Crystal record: SrNi2Ga2 (I4/mmm)

This crystal was modelled from SrNi2Si2 (I4/mmm) by replacing Si by Ga.

Method
Our DFT code relaxed the cell in r2SCAN, with our DFT code's soft PAW datasets, plane waves to 500 eV, Gaussian smearing of 0.1 eV. A copy was also relaxed with the hybrid HSE06 (our DFT code), PBEsol (our DFT code) and the machine-learned potential SevenNet-0.

Computing times, on virtual CPUs of a shared AMD EPYC server
Method | k-points | One run
r2SCAN (our DFT code) | 9×9×9 | 49 s on 1 CPU
r2SCAN (VASP) | 9×9×9 | not given
PBEsol (our DFT code) | 9×9×9 | 31 s on 1 CPU
r2SCAN+rVV10 (our DFT code) | 9×9×9 | 1.8 min on 2 CPUs
HSE06 (our DFT code) | 7×7×7 | 35 s on 4 CPUs
SevenNet-0 | n/a | under 1 s on 1 CPU
One run is the wall time to compute the 5-atom cell from scratch, at fixed geometry with those k-points, plus any analysis of its bands, orbitals and charges, which differs between methods.

The properties listed below are for a state with no moment on Ni. HSE06 tends to make a metal's bands too wide and its moments too large, so a GGA is often nearer to measurement. The density of states is a broadened average over interpolated bands, and can be 20% or more from the value at the Fermi level itself.

Structure
data_SrNi2Ga2
_symmetry_space_group_name_H-M 'I4/mmm'
_symmetry_Int_Tables_number 139
_cell_length_a 4.157
_cell_length_b 4.157
_cell_length_c 10.512
_cell_angle_alpha 90
_cell_angle_beta 90
_cell_angle_gamma 90
loop_
_atom_site_label
_atom_site_fract_x
_atom_site_fract_y
_atom_site_fract_z
Ga1 0 0 0.357
Ni1 0 0.5 0.25
Sr1 0 0 0

Properties
Property | r2SCAN | HSE06 | PBEsol | SevenNet-0
Formation energy (eV/atom) | −0.396 | −0.377 | −0.390 | −0.415
Volume per atom (Å³) | 18.16 | 18.48 | 17.64 | 18.82
Bulk modulus (GPa) | n/a | n/a | 68 | 53
Density of states at E_F (states/eV per atom) | 0.71 | 0.40 | 0.73 | n/a
Shear modulus (GPa) | n/a | n/a | 19 | 12
Debye temperature from elasticity (K) | n/a | n/a | 223 | 176
Highest phonon at Γ (cm⁻¹) | n/a | n/a | 251 | 235

It has no band gap in r2SCAN. It has none in HSE06 either.

Stability
At 0 K, PBEsol finds no imaginary vibration at the zone centre, though SevenNet-0 finds a vibration that is very soft or unstable.